Relaxed structures: Sn2S3Se

In Sn2S3Se, one S atom in 12 (site 2 of 3) was replaced by Cl, As or Sb. All runs used one cell of 24 atoms, in which the atoms and the lattice relaxed.

Cl substituting for S (site 2 of 3) in Sn2S3Se (Imm2), 1 in 12, relaxed in r2SCAN (VASP):
24
Lattice="-7.4082 0 0.0338 0 -7.552 0 -0.048 0 10.5951" pbc="T T T"
Sn -5.562 0 1.205
S -3.722 -5.762 1.328
S -3.722 -1.79 1.328
Sn -1.855 0 1.356
S -7.379 -5.763 1.455
S -7.379 -1.789 1.455
Se -2.046 -3.776 3.943
Sn -0.108 -5.598 3.996
Se -5.511 -3.776 3.977
Sn -0.108 -1.954 3.996
Cl -5.541 0 4.025
S -1.777 0 3.965
S -0.031 -5.58 6.592
S -0.031 -1.972 6.592
S -3.726 -5.586 6.692
Sn -5.569 -3.776 6.686
Sn -1.897 -3.776 6.693
S -3.726 -1.966 6.692
Se -5.675 0 9.176
Sn -3.725 -5.634 9.277
S -5.54 -3.776 9.265
S -1.91 -3.776 9.274
Sn -3.725 -1.918 9.277
Se -1.802 0 9.268

Cl substituting for S (site 2 of 3) in Sn2S3Se (Imm2), 1 in 12, relaxed in PBEsol (VASP):
24
Lattice="-7.3471 0 0.0293 0 -7.4876 0 -0.0417 0 10.4965" pbc="T T T"
Sn -5.522 0 1.19
S -3.696 -5.691 1.332
S -3.696 -1.797 1.332
Sn -1.843 0 1.347
S -7.324 -5.69 1.422
S -7.324 -1.798 1.422
Se -5.432 -3.744 3.916
Se -2.058 -3.744 3.888
S -1.776 0 3.947
Sn -0.103 -5.547 3.959
Sn -0.103 -1.94 3.959
Cl -5.482 0 3.987
S -7.369 -5.555 6.576
S -3.687 -5.562 6.613
Sn -5.513 -3.744 6.622
Sn -1.875 -3.744 6.63
S -7.369 -1.932 6.576
S -3.687 -1.926 6.613
Se -5.65 0 9.063
Sn -3.688 -5.589 9.192
S -5.506 -3.744 9.194
S -1.869 -3.744 9.204
Sn -3.688 -1.899 9.192
Se -1.751 0 9.163

As substituting for S (site 2 of 3) in Sn2S3Se (Imm2), 1 in 12, spin-polarized, relaxed in r2SCAN (VASP):
24
Lattice="-7.4303 0 0.035 0 -7.4726 0 -0.0496 0 10.6721" pbc="T T T"
S -3.661 -5.65 1.253
S -3.661 -1.822 1.253
Sn -1.832 0 1.306
S -0.022 -5.662 1.411
S -0.022 -1.81 1.411
Sn -5.542 0 1.43
S -1.894 0 3.944
Sn -0.066 -5.639 4
Se -5.522 -3.736 4.011
Se -1.946 -3.736 3.997
Sn -0.066 -1.833 4
As -5.449 0 4.113
S -0.065 -5.519 6.625
S -0.065 -1.953 6.625
Sn -5.627 -3.736 6.732
Sn -1.919 -3.736 6.73
S -3.777 -5.535 6.766
S -3.777 -1.937 6.766
S -5.561 -3.736 9.316
S -1.956 -3.736 9.295
Se -1.84 0 9.284
Sn -3.758 -5.582 9.36
Sn -3.758 -1.891 9.36
Se -5.681 0 9.393

As substituting for S (site 2 of 3) in Sn2S3Se (Imm2), 1 in 12, spin-polarized, relaxed in PBEsol (VASP):
24
Lattice="-7.3455 0 0.0379 0 -7.4004 0 -0.0536 0 10.5953" pbc="T T T"
S -3.613 -5.568 1.26
S -3.613 -1.833 1.26
Sn -1.806 0 1.294
S -0.014 -5.581 1.391
S -0.014 -1.819 1.391
Sn -5.473 0 1.439
S -1.912 0 3.921
Sn -0.062 -5.588 3.971
Se -5.416 -3.7 3.967
Se -1.955 -3.7 3.952
Sn -0.062 -1.812 3.971
As -5.343 0 4.124
S -0.074 -5.493 6.589
S -0.074 -1.907 6.589
S -3.747 -5.511 6.702
Sn -5.573 -3.7 6.68
Sn -1.91 -3.7 6.677
S -3.747 -1.889 6.702
S -1.917 -3.7 9.235
Se -1.79 0 9.198
Sn -3.723 -5.53 9.294
S -5.531 -3.7 9.258
Sn -3.723 -1.87 9.294
Se -5.659 0 9.328

Sb substituting for S (site 2 of 3) in Sn2S3Se (Imm2), 1 in 12, relaxed in r2SCAN (VASP):
24
Lattice="-7.4434 0 0.0649 0 -7.5289 0 -0.0926 0 10.7293" pbc="T T T"
S -3.65 -5.69 1.242
S -3.65 -1.839 1.242
Sn -1.834 0 1.292
S -0.032 -5.718 1.419
S -0.032 -1.811 1.419
Sn -5.543 0 1.437
S -1.93 0 3.945
Sn -0.115 -5.659 4.013
Se -1.988 -3.764 4.03
Sn -0.115 -1.87 4.013
Se -5.569 -3.764 4.068
Sb -5.282 0 4.305
S -0.119 -5.547 6.668
S -0.119 -1.982 6.668
S -3.827 -5.558 6.823
Sn -5.695 -3.764 6.791
Sn -1.955 -3.764 6.784
S -3.827 -1.971 6.823
S -2.001 -3.764 9.343
Se -1.892 0 9.327
Sn -3.799 -5.62 9.424
S -5.602 -3.764 9.372
Sn -3.799 -1.909 9.424
Se -5.725 0 9.465

Sb substituting for S (site 2 of 3) in Sn2S3Se (Imm2), 1 in 12, relaxed in PBEsol (VASP):
24
Lattice="-7.3086 0 0.06 0 -7.4544 0 -0.0844 0 10.6549" pbc="T T T"
S -3.58 -5.595 1.248
S -3.58 -1.859 1.248
Sn -1.808 0 1.276
S -0.027 -5.638 1.405
S -0.027 -1.816 1.405
Sn -5.434 0 1.455
S -1.981 0 3.944
Sn -0.104 -5.598 3.99
Se -5.414 -3.727 4.007
Se -1.993 -3.727 3.978
Sn -0.104 -1.857 3.99
Sb -5.053 0 4.331
S -0.111 -5.529 6.635
S -0.111 -1.925 6.635
S -3.763 -5.539 6.739
Sn -5.591 -3.727 6.726
Sn -1.922 -3.727 6.722
S -3.763 -1.916 6.739
Se -1.811 0 9.241
S -5.538 -3.727 9.299
S -1.934 -3.727 9.276
Sn -3.735 -5.569 9.354
Sn -3.735 -1.885 9.354
Se -5.668 0 9.403
